Tetragonal Ca4Zn2N2BiSb from first principles

This crystal was modelled from Ca2ZnNSb (P4/mmm) by replacing 50% of the Sb by Bi in an ordered pattern.

How was it computed?
We optimised the atoms and lattice with plane-wave PBEsol in VASP, keeping the symmetry. We then ran the hybrid HSE06 (VASP) on the result. For comparison we relaxed it with the machine-learned potential PET-OMAD-S and r2SCAN (VASP).

Computing times, on virtual CPUs of a shared AMD EPYC server
Method | k-points | One run
PBEsol (VASP) | 7×7×7 | 4 min on 1 CPU
r2SCAN (VASP) | 7×7×7 | 2.6 min on 12 CPUs
TM (VASP) | 7×7×7 | 7.2 min on 16 CPUs
HSE06 (VASP) | 6×6×6 | 32 min on 16 CPUs
sX-LDA (VASP) | 6×6×6 | 65 min on 16 CPUs
PET-OMAD-S | n/a | under 1 s on 1 CPU
One run is the wall time to compute the 10-atom cell from scratch, at fixed geometry with those k-points, plus any analysis of its bands, orbitals and charges, which differs between methods. HSE06 (VASP) takes its exact exchange from every second k-point along each axis. sX-LDA (VASP) takes its exact exchange from every second k-point along each axis.

HSE06 tends to make a metal's bands too wide and its moments too large, so a GGA is often nearer to measurement. The density of states is a broadened average over interpolated bands, and can be 20% or more from the value at the Fermi level itself.

What does the calculation predict?
Property | Method and value
Formation energy (eV/atom) | PBEsol gives −0.763, PET-OMAD-S gives −0.767, r2SCAN gives −0.846
Volume per atom (Å³) | PBEsol gives 19.85, PET-OMAD-S gives 19.63, r2SCAN gives 20.42
Bulk modulus (GPa) | PET-OMAD-S gives 69
Density of states within 0.4 eV of E_F (states/eV per atom) | PBEsol gives 0.13, HSE06 gives 0.08, r2SCAN gives 0.11
Shear modulus (GPa) | PET-OMAD-S gives 53
Debye temperature from elasticity (K) | PET-OMAD-S gives 378

It has no band gap in PBEsol. It has none in HSE06 or sX-LDA either.

What is known of its stability?
At 0 K, PET-OMAD-S finds no imaginary vibration in a supercell of 80 atoms.

Where are the atoms?
The crystal is tetragonal (I4/mmm). Its primitive cell in POSCAR format:
Ca4Zn2N2BiSb
1.0
4.9649 0 4.0254
0 4.9649 4.0254
-4.9649 0 4.0254
N Ca Zn Bi Sb
2 4 2 1 1
Direct
0.25 0 0.25
0.75 0 0.75
0 0.5 0
0.5 0.5 0.5
0.5 0 0
0 0 0.5
0 0 0
0.5 0 0.5
0 0.5 0.5
0.5 0.5 0